Relaxed structures: BaCa2Au2

In BaCa2Au2, one Au atom in 10 was replaced by Cu, Ga or Cd. All runs used one cell of 25 atoms, in which the atoms and the lattice relaxed.

BaCa2Au2 (I4/mmm), relaxed in PBEsol:
{"group": "I4/mmm", "cell": {"a": 4.778, "c": 13.103}, "sites": [["Au", "4e", 0, 0, 0.3923], ["Ba", "2a", 0, 0, 0], ["Ca", "4d", 0, 0.5, 0.25]]}

BaCa2Au2 (I4/mmm), relaxed in HSE06:
{"group": "I4/mmm", "cell": {"a": 4.888, "c": 13.477}, "sites": [["Au", "4e", 0, 0, 0.3916], ["Ba", "2a", 0, 0, 0], ["Ca", "4d", 0, 0.5, 0.25]]}

Cu substituting for Au in BaCa2Au2 (I4/mmm), 1 in 10, relaxed in r2SCAN:
{"group": "I4", "cell": {"a": 10.815, "c": 13.279}, "sites": [["Au", "2a", 0, 0, 0.2008], ["Au", "8c", 0.0992, 0.2991, 0.709], ["Au", "8c", 0.0994, 0.299, 0.4906], ["Ba", "2a", 0, 0, 0.6], ["Ba", "8c", 0.1018, 0.3022, 0.1002], ["Ca", "4b", 0, 0.5, 0.35], ["Ca", "8c", 0.0997, 0.8008, 0.8518], ["Ca", "8c", 0.1, 0.8006, 0.3478], ["Cu", "2a", 0, 0, 0.0013]]}

Cu substituting for Au in BaCa2Au2 (I4/mmm), 1 in 10, relaxed in PBEsol:
{"group": "I4", "cell": {"a": 10.689, "c": 13.042}, "sites": [["Au", "2a", 0, 0, 0.1999], ["Au", "8c", 0.0992, 0.299, 0.7081], ["Au", "8c", 0.0996, 0.299, 0.4918], ["Ba", "2a", 0, 0, 0.6002], ["Ba", "8c", 0.1016, 0.3019, 0.1002], ["Ca", "4b", 0, 0.5, 0.3501], ["Ca", "8c", 0.0999, 0.8008, 0.8518], ["Ca", "8c", 0.0999, 0.8006, 0.348], ["Cu", "2a", 0, 0, 0.9999]]}

Cu substituting for Au in BaCa2Au2 (I4/mmm), 1 in 10, relaxed in HSE06:
{"group": "I4", "cell": {"a": 10.943, "c": 13.435}, "sites": [["Au", "2a", 0, 0, 0.2032], ["Au", "8c", 0.0994, 0.2994, 0.7082], ["Au", "8c", 0.1001, 0.2995, 0.4913], ["Ba", "2a", 0, 0, 0.5999], ["Ba", "8c", 0.1014, 0.3024, 0.1002], ["Ca", "4b", 0, 0.5, 0.3501], ["Ca", "8c", 0.0997, 0.8002, 0.3485], ["Ca", "8c", 0.1002, 0.8001, 0.8505], ["Cu", "2a", 0, 0, 0.0019]]}

Ga substituting for Au in BaCa2Au2 (I4/mmm), 1 in 10, relaxed in r2SCAN:
{"group": "I4", "cell": {"a": 10.903, "c": 13.188}, "sites": [["Au", "2a", 0, 0, 0.2044], ["Au", "8c", 0.0965, 0.2966, 0.7092], ["Au", "8c", 0.0967, 0.2969, 0.4897], ["Ba", "2a", 0, 0, 0.5999], ["Ba", "8c", 0.1068, 0.3055, 0.0994], ["Ca", "4b", 0, 0.5, 0.349], ["Ca", "8c", 0.099, 0.8008, 0.3447], ["Ca", "8c", 0.1008, 0.8008, 0.8549], ["Ga", "2a", 0, 0, 0.0061]]}

Ga substituting for Au in BaCa2Au2 (I4/mmm), 1 in 10, relaxed in PBEsol:
{"group": "I4", "cell": {"a": 10.774, "c": 12.977}, "sites": [["Au", "2a", 0, 0, 0.2048], ["Au", "8c", 0.0968, 0.2968, 0.7081], ["Au", "8c", 0.0972, 0.2975, 0.4907], ["Ba", "2a", 0, 0, 0.5996], ["Ba", "8c", 0.1061, 0.3064, 0.0996], ["Ca", "4b", 0, 0.5, 0.3491], ["Ca", "8c", 0.0995, 0.8006, 0.3452], ["Ca", "8c", 0.1006, 0.8006, 0.8542], ["Ga", "2a", 0, 0, 0.0059]]}

Ga substituting for Au in BaCa2Au2 (I4/mmm), 1 in 10, relaxed in HSE06:
{"group": "I4", "cell": {"a": 11.02, "c": 13.333}, "sites": [["Au", "2a", 0, 0, 0.2041], ["Au", "8c", 0.0963, 0.2961, 0.7084], ["Au", "8c", 0.0969, 0.297, 0.4903], ["Ba", "2a", 0, 0, 0.5998], ["Ba", "8c", 0.107, 0.3052, 0.0995], ["Ca", "4b", 0, 0.5, 0.349], ["Ca", "8c", 0.099, 0.8008, 0.3448], ["Ca", "8c", 0.1007, 0.8009, 0.8548], ["Ga", "2a", 0, 0, 0.007]]}

Cd substituting for Au in BaCa2Au2 (I4/mmm), 1 in 10, relaxed in r2SCAN:
{"group": "I4", "cell": {"a": 10.875, "c": 13.439}, "sites": [["Au", "2a", 0, 0, 0.2167], ["Au", "8c", 0.0991, 0.3002, 0.7081], ["Au", "8c", 0.1002, 0.2999, 0.49], ["Ba", "2a", 0, 0, 0.5979], ["Ba", "8c", 0.1038, 0.3088, 0.1004], ["Ca", "4b", 0, 0.5, 0.3503], ["Ca", "8c", 0.0988, 0.799, 0.3489], ["Ca", "8c", 0.1012, 0.7977, 0.8471], ["Cd", "2a", 0, 0, 0.0068]]}

Cd substituting for Au in BaCa2Au2 (I4/mmm), 1 in 10, relaxed in PBEsol:
{"group": "I4", "cell": {"a": 10.75, "c": 13.184}, "sites": [["Au", "2a", 0, 0, 0.2163], ["Au", "8c", 0.0992, 0.3005, 0.7068], ["Au", "8c", 0.1008, 0.3003, 0.4913], ["Ba", "2a", 0, 0, 0.5979], ["Ba", "8c", 0.1033, 0.3089, 0.1005], ["Ca", "4b", 0, 0.5, 0.3502], ["Ca", "8c", 0.0989, 0.7988, 0.3494], ["Ca", "8c", 0.1013, 0.7976, 0.8467], ["Cd", "2a", 0, 0, 0.0062]]}

Cd substituting for Au in BaCa2Au2 (I4/mmm), 1 in 10, relaxed in HSE06:
{"group": "I4", "cell": {"a": 11.008, "c": 13.555}, "sites": [["Au", "2a", 0, 0, 0.2169], ["Au", "8c", 0.0989, 0.3, 0.7073], ["Au", "8c", 0.1003, 0.3001, 0.4906], ["Ba", "2a", 0, 0, 0.5979], ["Ba", "8c", 0.1037, 0.3093, 0.1003], ["Ca", "4b", 0, 0.5, 0.3501], ["Ca", "8c", 0.0988, 0.799, 0.3489], ["Ca", "8c", 0.1013, 0.7977, 0.8471], ["Cd", "2a", 0, 0, 0.008]]}
